Relaxed structures: Pd3Ni3GeSi2

In Pd3Ni3GeSi2, every Ni atom was replaced by Co, Ru or Pt. Each began in the structure of Pd3Ni3GeSi2, and the atoms and the lattice relaxed within its symmetry.

Pd3Co3GeSi2 (P-6), spin-polarized, relaxed in PBE (VASP):
{"group": "P-6", "cell": {"a": 6.116, "c": 3.629}, "sites": [["Co", "3j", 0.001, 0.2471, 0], ["Ge", "1e", "2/3", "1/3", 0], ["Pd", "3k", 0.0179, 0.6073, 0.5], ["Si", "1b", 0, 0, 0.5], ["Si", "1c", "1/3", "2/3", 0]]}

Pd3Ru3GeSi2 (P-6), spin-polarized, unstable to distortion according to a learned potential, relaxed in PBE (VASP):
{"group": "P-6", "cell": {"a": 6.387, "c": 3.698}, "sites": [["Ge", "1e", "2/3", "1/3", 0], ["Pd", "3k", 0.0258, 0.6149, 0.5], ["Ru", "3j", 0.2555, 0.0018, 0], ["Si", "1b", 0, 0, 0.5], ["Si", "1c", "1/3", "2/3", 0]]}

Pd3Pt3GeSi2 (P-6), relaxed in PBE (VASP):
{"group": "P-6", "cell": {"a": 6.552, "c": 3.634}, "sites": [["Ge", "1e", "2/3", "1/3", 0], ["Pd", "3k", 0.0195, 0.6146, 0.5], ["Pt", "3j", 0.0024, 0.2632, 0], ["Si", "1b", 0, 0, 0.5], ["Si", "1c", "1/3", "2/3", 0]]}

Pd3Pt3GeSi2 (P-6), relaxed in r2SCAN (VASP):
{"group": "P-6", "cell": {"a": 6.478, "c": 3.646}, "sites": [["Ge", "1e", "2/3", "1/3", 0], ["Pd", "3k", 0.0211, 0.6156, 0.5], ["Pt", "3j", 0.001, 0.2625, 0], ["Si", "1b", 0, 0, 0.5], ["Si", "1c", "1/3", "2/3", 0]]}

Pd3Pt3GeSi2 (P-6), held on the lattice of Pd3Ni3GeSi2, relaxed in PBE (VASP):
{"group": "P-6", "cell": {"a": 6.226, "c": 3.517}, "sites": [["Ge", "1e", "2/3", "1/3", 0], ["Pd", "3k", 0.0094, 0.6059, 0.5], ["Pt", "3j", 0.0054, 0.2631, 0], ["Si", "1b", 0, 0, 0.5], ["Si", "1c", "1/3", "2/3", 0]]}
